Computed properties of LuHfTi2N4 (P2/m)

LuHfTi2N4 was modelled from ScHfTi2N4 (P2/m) by replacing Sc by Lu.

The geometry is from r2SCAN (VASP, 520 eV cutoff) under symmetry constraints. Values from PBEsol (VASP) and the machine-learned potential PET-OMat-S follow a separate relaxation.

Computing times, on virtual CPUs of a shared Intel Xeon server
Method | k-points | One run
r2SCAN (VASP) | 8×13×8 | not given
r2SCAN (GPAW) | 8×13×8 | 13 min on 8 CPUs
PBEsol (VASP) | 8×13×8 | not given
PET-OMat-S | n/a | under 1 s on 1 CPU
One run is the wall time to compute the 8-atom cell from scratch, at fixed geometry with those k-points, plus any analysis of its bands, orbitals and charges, which differs between methods.

The density of states is a broadened average over interpolated bands, and can be 20% or more from the value at the Fermi level itself.

The crystal is monoclinic (P2/m). Its primitive cell in JSON:
{"lattice_angstrom": [[5.4116, 0.0, -0.0074], [0.0, 3.1372, 0.0], [-1.809, 0.0, 5.1378]], "species": ["N", "N", "N", "N", "Lu", "Ti", "Ti", "Hf"], "fractional": [[0.2603, 0.0, 0.7453], [0.7397, 0.0, 0.2547], [0.2667, 0.5, 0.2641], [0.7333, 0.5, 0.7359], [0.0, 0.0, 0.0], [0.5, 0.5, 0.0], [0.5, 0.0, 0.5], [0.0, 0.5, 0.5]]}

Method | Formation energy (eV/atom) | Volume per atom (Å³) | Bulk modulus (GPa) | Density of states at E_F (states/eV per atom)
r2SCAN | −1.963 | 10.90 | n/a | 0.38
PBEsol | −1.919 | 10.66 | n/a | 0.37
PET-OMat-S | −1.790 | 10.99 | 233 | n/a

It has no band gap in r2SCAN, and the states at the Fermi level are mainly Ti d.

At 0 K, PET-OMat-S finds no imaginary vibration in a supercell of 64 atoms.